Monoclinic ScGaAl2N4 from first principles

This crystal was built from ScInAl2N4 (P2/m; itself made from ScN by substitution) by replacing In by Ga.

Method
PBEsol: plane-wave DFT (VASP), gave the structure
mBJ: DFT with a model potential (VASP), at the PBEsol geometry
PET-MAD-S 1.6: machine-learned potential, relaxed for itself

Computing times, on virtual CPUs of a shared server
Method | k-points | One run
PBEsol (VASP) | 5×8×5 | 2.8 min on 1 CPU
mBJ (VASP) | 5×8×5 | 3.7 min on 2 CPUs
PET-MAD-S 1.6 | n/a | under 1 s on 1 CPU
One run is the wall time to compute the 8-atom cell from scratch, at fixed geometry with those k-points, plus any analysis of its bands, orbitals and charges, which differs between methods.

Structure
The crystal is monoclinic (P2/m). Its primitive cell in POSCAR format:
ScGaAl2N4
1.0
5.168 0 0.0197
0 2.9871 0
-1.7042 0 4.8258
N Al Sc Ga
4 2 1 1
Direct
0.2683 0 0.7593
0.2668 0.5 0.2472
0.7332 0.5 0.7528
0.7317 0 0.2407
0.5 0.5 0
0.5 0 0.5
0 0.5 0.5
0 0 0

Sc has 6 N at 2.17 to 2.18 Å; Al has 6 N at 2.01 to 2.08 Å; Ga has 6 N at 2.14 Å.

Properties
Property | PBEsol | mBJ | PET-MAD-S 1.6
Band gap (eV) | 1.56 | 2.83 | n/a
Formation energy (eV/atom) | −1.209 | n/a | −1.309
Volume per atom (Å³) | 9.32 | n/a | 9.27
Mean static permittivity | 34.5 | n/a | n/a
Bulk modulus (GPa) | 237 | n/a | 243
Harmonic-mean electron mass (m_e) | 0.298 | 0.609 | n/a
Harmonic-mean hole mass (m_e) | 0.51 | 0.68 | n/a
Mean electronic permittivity | 7.40 | n/a | n/a
Shear modulus (GPa) | 165 | n/a | 175
Highest TO phonon at Γ (cm⁻¹) | 715 | n/a | 755

In PBEsol the gap is indirect; the valence edge is mainly N p; the conduction edge is mainly Ga s and Al s.

Stability
At 0 K, PBEsol finds no imaginary vibration at the zone centre.